Crystal record: Er4GdAl15 (R-3m)

The starting structure is Materials Project mp-1190803.

VASP relaxed the atoms and the lattice in PBE+U, with PBE PAW potentials (Al, Gd, Er_3), a 520 eV cutoff, Gaussian smearing of 0.1 eV, U = 6 eV on Gd f and 5×5×5 k-points along the computed cell's own vectors. The spins are collinear and spin–orbit coupling is left out, so no moment has an orbital part. An atom's moment is the part within a sphere round it, so the atoms' moments needn't add up to the cell's.

Computing times, on virtual CPUs of a shared Intel Xeon server
Method | k-points | Work | Runs | Total CPU time
PBE+U (VASP) | 5×5×5 | 1 cell of 20 atoms, relaxed | 2 | 73 min
A total includes any relaxation, mostly from another method's geometry, and further runs for band edges, spin states, other properties or references, whose cells and meshes can differ.

The 4f electrons of Er are frozen in the core, as in Er³⁺, so no computed moment includes theirs. By Hund's rules the free ion has 9 μB, from spin and orbit together, and a crystal's field can lower that. The PBE+U formation energy is against the pure elements, each relaxed by the same method, and has no fitted corrections. In a test on known compounds, such values lay typically 0.05 eV per atom from measured enthalpies, and over 0.18 in one case of ten. It doesn't show whether the crystal is stable against other compounds.

The crystal is trigonal, R-3m (No. 166, hexagonal axes), with a = 6.087 Å, c = 35.838 Å. These and the sites are of the conventional cell, and the computed one has 20 atoms.

Element | Site | Position | Spin moment in PBE+U, without the 4f electrons of Er (μB)
Al | 9e | 0, 1/2, 0 | 0.00
Al | 18h | 0.5017, 0.0034, 0.1338 | 0.00
Al | 18h | 0.3674, 0.1837, 0.0666 | 0.00
Gd | 3a | 0, 0, 0 | 6.92
Er | 6c | 0, 0, 0.1311 | 0.00
Er | 6c | 0, 0, 0.4001 | −0.02

Property | Method and value
Net spin moment of the 20-atom cell, without the 4f electrons of Er | PBE+U gives 7.08 μB
Formation energy | PBE+U gives −0.417 eV/atom
Volume | PBE+U gives 19.17 Å³ per atom

In PBE+U the state given has parallel spins, and no gap or one of under 0.1 eV. Its spins started with sizes of 7 μB on Gd. The crystal was relaxed from a start with parallel spins. No other order was tried, so the true one is left open. The relaxation kept the symmetry of the atoms and their starting spins. Any distortions of under 0.02 Å were then averaged out.